Relaxed structures: CdHg3ZnS5

One point defect at a time was put into CdHg3ZnS5: Hg-on-S antisite (site 1 of 5); Hg interstitial; H interstitial. The perfect cell has 30 atoms. Its lattice was held, and the atoms relaxed.

CdHg3ZnS5 (Cm), relaxed in r2SCAN:
{"group": "Cm", "cell": {"a": 7.09, "b": 4.094, "c": 17.08, "beta": 97.95}, "sites": [["Cd", "2a", 0.3972, 0, 0.1913], ["Hg", "2a", 0.1039, 0.5, 0.812], ["Hg", "2a", 0.2015, 0, 0.6046], ["Hg", "2a", 0.2992, 0.5, 0.3978], ["S", "2a", 0.0461, 0, 0.138], ["S", "2a", 0.1544, 0.5, 0.9627], ["S", "2a", 0.2514, 0, 0.7545], ["S", "2a", 0.3491, 0.5, 0.5476], ["S", "2a", 0.4468, 0, 0.3407], ["Zn", "2a", 0.0004, 0, 0.0007]]}

CdHg3ZnS5 (Cm), relaxed in PBEsol:
{"group": "Cm", "cell": {"a": 7.039, "b": 4.064, "c": 16.908, "beta": 97.98}, "sites": [["Cd", "2a", 0.1028, 0.5, 0.8086], ["Hg", "2a", 0.2009, 0, 0.6025], ["Hg", "2a", 0.2986, 0.5, 0.3958], ["Hg", "2a", 0.3962, 0, 0.1883], ["S", "2a", 0.053, 0.5, 0.6587], ["S", "2a", 0.1508, 0, 0.4522], ["S", "2a", 0.2486, 0.5, 0.2455], ["S", "2a", 0.3457, 0, 0.0372], ["S", "2a", 0.4537, 0.5, 0.8614], ["Zn", "2a", 0.4998, 0.5, 0.9997]]}

CdHg3ZnS5 (Cm), relaxed in r2SCAN+D3(BJ)-ATM:
{"group": "Cm", "cell": {"a": 7.059, "b": 4.075, "c": 17.029, "beta": 97.94}, "sites": [["Cd", "2a", 0.3973, 0, 0.1913], ["Hg", "2a", 0.1039, 0.5, 0.8123], ["Hg", "2a", 0.2015, 0, 0.6047], ["Hg", "2a", 0.2992, 0.5, 0.3979], ["S", "2a", 0.0461, 0, 0.1378], ["S", "2a", 0.1545, 0.5, 0.9628], ["S", "2a", 0.2514, 0, 0.7545], ["S", "2a", 0.3491, 0.5, 0.5475], ["S", "2a", 0.4467, 0, 0.3405], ["Zn", "2a", 0.0003, 0, 0.0005]]}

A neutral Hg-on-S antisite (site 1 of 5) in CdHg3ZnS5 (Cm), 30-atom cell, spin-polarized, relaxed in r2SCAN:
30
Lattice="-6.1405 3.5452 0 0 7.0904 0 -2.0468 -1.1817 -16.9158" pbc="T T T"
Zn -4.261 2.271 -16.855
Zn -6.304 5.81 -16.855
Zn -2.395 5.708 -16.661
S -2.225 1.079 -16.293
S -6.318 8.169 -16.293
S -4.368 4.568 -16.115
Hg -2.083 1.176 -13.734
Hg -6.164 8.243 -13.734
Hg -4.207 4.661 -13.538
S -2.084 3.519 -12.778
S -4.135 7.072 -12.778
S -6.262 3.475 -12.717
Hg -1.998 3.57 -10.256
Hg -4.048 7.12 -10.256
Hg -6.079 3.581 -10.181
S -4.036 2.376 -9.29
S -2.001 5.935 -9.319
S -6.101 5.952 -9.29
Hg -3.872 2.421 -6.784
Hg -1.803 6.049 -6.825
Hg -5.979 6.072 -6.784
S -3.885 4.847 -6.012
S -1.849 1.278 -5.742
S -5.958 8.395 -5.742
Cd -4.018 4.771 -3.553
Cd -2.26 1.426 -3.3
Cd -6.036 7.966 -3.3
Hg -6.068 3.587 -2.255
S -2.04 3.68 -2.28
S -3.973 7.029 -2.28

A neutral Hg-on-S antisite (site 1 of 5) in CdHg3ZnS5 (Cm), 30-atom cell, spin-polarized, relaxed in PBEsol:
30
Lattice="-6.0955 3.5193 0 0 7.0385 0 -2.0318 -1.1731 -16.7442" pbc="T T T"
Zn -4.088 2.335 -16.701
Zn -6.117 5.85 -16.701
Zn -2.082 5.837 -16.335
S -2.058 1.153 -16.114
S -4.099 4.672 -16.071
S -6.126 8.199 -16.114
Hg -2.039 1.201 -13.541
Hg -4.109 4.666 -13.508
Hg -6.075 8.191 -13.541
S -6.131 3.499 -12.639
S -2.038 3.53 -12.643
S -4.058 7.028 -12.643
Hg -6.099 3.518 -10.12
Hg -2.027 3.525 -10.125
Hg -4.056 7.04 -10.125
S -4.06 2.347 -9.22
S -6.093 5.868 -9.22
S -2.03 5.867 -9.207
Hg -4.054 2.337 -6.729
Hg -6.099 5.879 -6.729
Hg -2.012 5.877 -6.709
S -2.021 1.185 -5.753
S -4.056 4.697 -5.815
S -6.08 8.215 -5.753
Cd -3.916 4.778 -3.368
Cd -2.192 1.364 -3.306
Cd -6.01 7.978 -3.306
Hg -6.101 3.516 -2.266
S -2.007 3.601 -2.269
S -3.981 7.019 -2.269

A neutral Hg-on-S antisite (site 1 of 5) in CdHg3ZnS5 (Cm), 30-atom cell, spin-polarized, relaxed in r2SCAN+D3(BJ)-ATM:
30
Lattice="-6.1132 3.5295 0 0 7.059 0 -2.0377 -1.1765 -16.8658" pbc="T T T"
Zn -4.258 2.256 -16.798
Zn -6.289 5.773 -16.798
Zn -2.412 5.666 -16.625
S -2.231 1.065 -16.254
S -6.306 8.123 -16.254
S -4.373 4.534 -16.051
Hg -2.069 1.167 -13.714
Hg -6.137 8.213 -13.714
Hg -4.182 4.644 -13.481
S -6.238 3.458 -12.675
S -2.068 3.497 -12.741
S -4.119 7.048 -12.741
Hg -6.046 3.569 -10.152
Hg -1.985 3.555 -10.231
Hg -4.027 7.092 -10.231
S -4.015 2.365 -9.257
S -6.072 5.929 -9.257
S -1.99 5.91 -9.291
Hg -3.833 2.415 -6.761
Hg -1.76 6.043 -6.809
Hg -5.939 6.062 -6.761
S -3.845 4.839 -6.013
S -1.823 1.282 -5.711
S -5.915 8.369 -5.711
Cd -4.013 4.742 -3.566
Cd -2.258 1.419 -3.277
Cd -6.014 7.923 -3.277
S -2.046 3.672 -2.267
S -3.957 6.981 -2.267
Hg -6.042 3.571 -2.25

A neutral Hg interstitial in CdHg3ZnS5 (Cm), 30-atom cell, relaxed in r2SCAN:
31
Lattice="-6.1405 3.5452 0 0 7.0904 0 -2.0468 -1.1817 -16.9158" pbc="T T T"
S -2.306 0.85 -16.36
S -5.985 1.575 -16.375
S -2.86 4.015 -16.139
Hg -5.165 5.348 -15.644
Hg -1.888 1.077 -13.912
Hg -5.956 8.186 -13.93
Hg -3.743 4.557 -13.093
S -6.003 3.448 -12.784
S -1.673 3.338 -12.665
S -3.947 7.048 -12.75
Hg -6.168 3.514 -10.28
Hg -4.108 7.144 -10.228
Hg -1.864 3.431 -10.067
S -4.05 2.389 -9.301
S -2.04 5.865 -9.342
S -5.996 5.801 -9.172
Hg -4.112 2.437 -6.773
Hg -2.118 5.952 -6.836
Hg -6.193 5.846 -6.594
S -6.177 8.296 -5.942
S -2.14 1.166 -5.768
S -4.084 4.757 -5.74
Cd -6.217 8.328 -3.451
Cd -2.241 1.221 -3.218
Cd -4.211 4.858 -3.193
S -6.261 3.58 -2.521
S -2.117 3.626 -2.518
S -4.295 7.202 -2.246
Zn -6.033 3.498 -0.234
Zn -1.944 3.467 -0.231
Zn -5.01 7.621 -0.028

A neutral Hg interstitial in CdHg3ZnS5 (Cm), 30-atom cell, relaxed in PBEsol:
31
Lattice="-6.0955 3.5193 0 0 7.0385 0 -2.0318 -1.1731 -16.7442" pbc="T T T"
S -2.305 0.905 -16.184
S -6.003 1.545 -16.194
S -2.917 4.03 -15.956
Hg -5.204 5.352 -15.42
Hg -5.872 8.097 -13.752
Hg -1.831 1.037 -13.738
Hg -3.683 4.488 -13.074
S -5.922 3.391 -12.654
S -3.874 6.962 -12.63
S -1.638 3.295 -12.539
Hg -6.065 3.467 -10.159
Hg -4.021 7.056 -10.122
Hg -1.863 3.423 -9.99
S -3.991 2.342 -9.197
S -1.984 5.818 -9.226
S -5.945 5.763 -9.119
Hg -4.064 2.406 -6.685
Hg -2.078 5.898 -6.729
Hg -6.128 5.808 -6.589
S -6.113 8.222 -5.875
S -2.094 1.163 -5.717
S -4.054 4.721 -5.696
Cd -6.187 8.27 -3.405
Cd -2.238 1.229 -3.195
Cd -4.207 4.831 -3.177
S -6.236 3.563 -2.496
S -2.127 3.614 -2.493
S -4.271 7.155 -2.231
Zn -6.037 3.517 -0.218
Zn -1.996 3.463 -0.215
Zn -5.029 7.595 -0.049

A neutral Hg interstitial in CdHg3ZnS5 (Cm), 30-atom cell, relaxed in r2SCAN+D3(BJ)-ATM:
31
Lattice="-6.1132 3.5295 0 0 7.059 0 -2.0377 -1.1765 -16.8658" pbc="T T T"
S -2.314 0.85 -16.313
S -5.971 1.583 -16.332
S -2.859 4.006 -16.06
Hg -5.15 5.33 -15.592
Hg -1.861 1.067 -13.877
Hg -5.912 8.133 -13.901
Hg -3.688 4.523 -13.063
S -5.951 3.423 -12.764
S -3.911 7.006 -12.718
S -1.63 3.305 -12.613
Hg -6.146 3.51 -10.277
Hg -4.103 7.112 -10.208
Hg -1.845 3.411 -10.02
S -4.034 2.381 -9.284
S -2.03 5.843 -9.324
S -5.959 5.764 -9.128
Hg -4.098 2.431 -6.771
Hg -2.118 5.931 -6.832
Hg -6.171 5.808 -6.551
S -6.155 8.26 -5.936
S -2.146 1.157 -5.741
S -4.061 4.733 -5.712
Cd -6.186 8.294 -3.457
Cd -2.243 1.222 -3.199
Cd -4.199 4.841 -3.174
S -6.244 3.563 -2.512
S -2.106 3.621 -2.508
S -4.285 7.174 -2.228
Zn -6.025 3.485 -0.233
Zn -1.944 3.469 -0.229
Zn -4.996 7.591 -0.019

A neutral H interstitial in CdHg3ZnS5 (Cm), 30-atom cell, relaxed in r2SCAN:
31
Lattice="-6.1405 3.5452 0 0 7.0904 0 -2.0468 -1.1817 -16.9158" pbc="T T T"
S -6.148 8.33 -16.507
S -2.053 1.24 -16.363
S -4.097 4.784 -16.363
H -6.155 8.335 -15.157
Hg -2.042 1.237 -13.793
Hg -4.094 4.784 -13.793
S -6.139 3.681 -12.767
Hg -6.133 8.303 -12.751
S -2.137 3.547 -12.749
S -3.995 7.088 -12.739
Hg -2.163 3.54 -10.159
Hg -6.142 3.73 -10.186
Hg -3.984 7.086 -10.146
S -4.174 2.381 -9.266
S -1.968 5.923 -9.268
S -6.145 6.045 -9.273
Hg -4.101 2.415 -6.74
Hg -6.141 5.962 -6.75
Hg -2.037 5.957 -6.744
S -2.049 1.234 -5.816
S -4.093 4.782 -5.815
S -6.14 8.319 -5.789
Cd -2.041 1.233 -3.326
Cd -4.098 4.796 -3.325
Cd -6.156 8.321 -3.303
S -6.138 3.601 -2.416
S -2.064 3.595 -2.412
S -4.095 7.154 -2.413
Zn -0.122 0.128 -0.134
Zn -1.938 3.669 -0.13
Zn -4.098 7.012 -0.131

A neutral H interstitial in CdHg3ZnS5 (Cm), 30-atom cell, relaxed in PBEsol:
31
Lattice="-6.0955 3.5193 0 0 7.0385 0 -2.0318 -1.1731 -16.7442" pbc="T T T"
S -6.103 8.265 -16.349
S -2.038 1.228 -16.19
S -4.068 4.746 -16.19
H -6.109 8.264 -14.978
Hg -2.03 1.229 -13.651
Hg -4.061 4.748 -13.652
Hg -6.088 8.263 -12.671
S -2.115 3.525 -12.622
S -6.094 3.672 -12.624
S -3.971 7.041 -12.615
Hg -2.122 3.523 -10.062
Hg -6.095 3.675 -10.065
Hg -3.976 7.042 -10.053
S -4.125 2.367 -9.174
S -1.971 5.885 -9.176
S -6.098 5.987 -9.177
Hg -4.07 2.399 -6.667
Hg -6.098 5.925 -6.67
Hg -2.027 5.916 -6.671
S -2.034 1.226 -5.763
S -4.066 4.748 -5.763
S -6.097 8.265 -5.739
Cd -2.027 1.222 -3.289
Cd -4.068 4.757 -3.289
Cd -6.111 8.259 -3.269
S -6.093 3.572 -2.398
S -2.048 3.566 -2.395
S -4.066 7.099 -2.397
Zn -0.11 0.115 -0.121
Zn -1.935 3.632 -0.118
Zn -4.068 6.971 -0.12

A neutral H interstitial in CdHg3ZnS5 (Cm), 30-atom cell, relaxed in r2SCAN+D3(BJ)-ATM:
31
Lattice="-6.1132 3.5295 0 0 7.059 0 -2.0377 -1.1765 -16.8658" pbc="T T T"
S -6.121 8.295 -16.441
S -2.044 1.237 -16.321
S -4.079 4.765 -16.32
H -6.128 8.298 -15.092
Hg -2.034 1.225 -13.767
Hg -4.074 4.757 -13.765
S -2.129 3.522 -12.715
S -6.111 3.664 -12.737
S -3.972 7.049 -12.703
Hg -6.104 8.261 -12.705
Hg -6.115 3.724 -10.167
Hg -2.165 3.52 -10.138
Hg -3.956 7.051 -10.12
S -4.165 2.366 -9.237
S -1.95 5.891 -9.243
S -6.118 6.027 -9.248
Hg -4.083 2.407 -6.72
Hg -6.115 5.937 -6.737
Hg -2.026 5.932 -6.729
S -2.039 1.229 -5.798
S -4.076 4.765 -5.798
S -6.113 8.283 -5.767
Cd -2.029 1.227 -3.316
Cd -4.081 4.781 -3.316
Cd -6.133 8.284 -3.29
S -6.107 3.585 -2.403
S -2.06 3.578 -2.4
S -4.076 7.128 -2.4
Zn -0.115 0.125 -0.127
Zn -1.938 3.651 -0.123
Zn -4.079 6.992 -0.123
